Relaxed structures: SrRh3Zn2

In SrRh3Zn2, every Rh atom was replaced by Cu, Pt or Au. Each began in the structure of SrRh3Zn2, and the atoms and the lattice relaxed within its symmetry.

SrRh3Zn2 (P6/mmm), relaxed in optB88-vdW (SIESTA):
{"group": "P6/mmm", "cell": {"a": 5.542, "c": 4.021}, "sites": [["Rh", "3g", 0, 0.5, 0.5], ["Sr", "1a", 0, 0, 0], ["Zn", "2c", "1/3", "2/3", 0]]}

SrCu3Zn2 (P6/mmm), relaxed in r2SCAN (our DFT code):
{"group": "P6/mmm", "cell": {"a": 5.366, "c": 4.005}, "sites": [["Cu", "3g", 0, 0.5, 0.5], ["Sr", "1a", 0, 0, 0], ["Zn", "2c", "1/3", "2/3", 0]]}

SrCu3Zn2 (P6/mmm), relaxed in optB88-vdW (SIESTA):
{"group": "P6/mmm", "cell": {"a": 5.391, "c": 4.051}, "sites": [["Cu", "3g", 0, 0.5, 0.5], ["Sr", "1a", 0, 0, 0], ["Zn", "2c", "1/3", "2/3", 0]]}

SrPt3Zn2 (P6/mmm), relaxed in PBEsol (our DFT code):
{"group": "P6/mmm", "cell": {"a": 5.545, "c": 4.003}, "sites": [["Pt", "3g", 0, 0.5, 0.5], ["Sr", "1a", 0, 0, 0], ["Zn", "2c", "1/3", "2/3", 0]]}

SrPt3Zn2 (P6/mmm), relaxed in optB88-vdW (SIESTA):
{"group": "P6/mmm", "cell": {"a": 5.669, "c": 4.032}, "sites": [["Pt", "3g", 0, 0.5, 0.5], ["Sr", "1a", 0, 0, 0], ["Zn", "2c", "1/3", "2/3", 0]]}

SrAu3Zn2 (P6/mmm), relaxed in optB88-vdW (SIESTA):
{"group": "P6/mmm", "cell": {"a": 5.844, "c": 4.145}, "sites": [["Au", "3g", 0, 0.5, 0.5], ["Sr", "1a", 0, 0, 0], ["Zn", "2c", "1/3", "2/3", 0]]}

SrCu3Zn2 (P6/mmm), held on the lattice of SrRh3Zn2, relaxed in r2SCAN (our DFT code):
{"group": "P6/mmm", "cell": {"a": 5.501, "c": 3.979}, "sites": [["Cu", "3g", 0, 0.5, 0.5], ["Sr", "1a", 0, 0, 0], ["Zn", "2c", "1/3", "2/3", 0]]}

SrCu3Zn2 (P6/mmm), held on the lattice of SrRh3Zn2, relaxed in PBEsol (our DFT code):
{"group": "P6/mmm", "cell": {"a": 5.444, "c": 3.984}, "sites": [["Cu", "3g", 0, 0.5, 0.5], ["Sr", "1a", 0, 0, 0], ["Zn", "2c", "1/3", "2/3", 0]]}

SrCu3Zn2 (P6/mmm), held on the lattice of SrRh3Zn2, relaxed in optB88-vdW (SIESTA):
{"group": "P6/mmm", "cell": {"a": 5.541, "c": 4.022}, "sites": [["Cu", "3g", 0, 0.5, 0.5], ["Sr", "1a", 0, 0, 0], ["Zn", "2c", "1/3", "2/3", 0]]}
